Monoclinic La2C2N4ClF from first principles

La2C2N4ClF was derived from LaCN2F (P21/m) by replacing 50% of the F by Cl in an ordered pattern.

How was it computed?
We optimised the atoms and lattice with plane-wave r2SCAN in VASP, keeping the symmetry. We then ran the hybrid HSE06 (Quantum ESPRESSO) on the result. For comparison we relaxed it with PBEsol (Quantum ESPRESSO).

Computing times, on virtual CPUs of a shared Intel Xeon server
Method | k-points | One run
r2SCAN (VASP) | 5×6×4 | not given
PBEsol (Quantum ESPRESSO) | 5×6×4 | 3.6 min on 4 CPUs
HSE06 (Quantum ESPRESSO) | 3×3×2 | 5.8 min on 8 CPUs
RS-DDH (VASP) | 3×3×2 | not given
One run is the wall time to compute the 10-atom cell from scratch, at fixed geometry with those k-points, plus any analysis of its bands, orbitals and charges, which differs between methods. One run of RS-DDH (VASP) leaves out the run for its permittivity.

An atom moved by 0.9 Å as the cell relaxed, so its bonds may not be those that it was built with. The cell's proportions changed by 22% as it relaxed. The formation energy's elemental references include diamond-cubic C.

What does the calculation predict?
Band gap (eV): r2SCAN gives 3.67, HSE06 gives 4.50, PBEsol gives 3.26
Formation energy (eV/atom): r2SCAN gives −1.698, PBEsol gives −1.501
Volume per atom (Å³): r2SCAN gives 15.28, PBEsol gives 14.89
Bulk modulus (GPa): r2SCAN gives 81, PBEsol gives 80

In r2SCAN the gap is indirect; the valence edge is mainly N p; the conduction edge is mainly La d and La f.

What is known of its stability?
At 0 K, PBEsol finds no imaginary vibration at the zone centre.

Where are the atoms?
data_La2C2N4ClF
_symmetry_space_group_name_H-M 'Pm'
_symmetry_Int_Tables_number 6
_cell_length_a 5.409
_cell_length_b 3.889
_cell_length_c 7.295
_cell_angle_alpha 90
_cell_angle_beta 95.54
_cell_angle_gamma 90
loop_
_atom_site_label
_atom_site_fract_x
_atom_site_fract_y
_atom_site_fract_z
C1 0.3734 0.5 0.8553
C2 0.6515 0 0.1471
N1 0.1483 0.5 0.877
N2 0.8754 0 0.1237
N3 0.5938 0.5 0.839
N4 0.4312 0 0.1684
Cl1 0.7176 0.5 0.4621
F1 0.1647 0 0.5033
La1 0.1669 0.5 0.2616
La2 0.8771 0 0.7624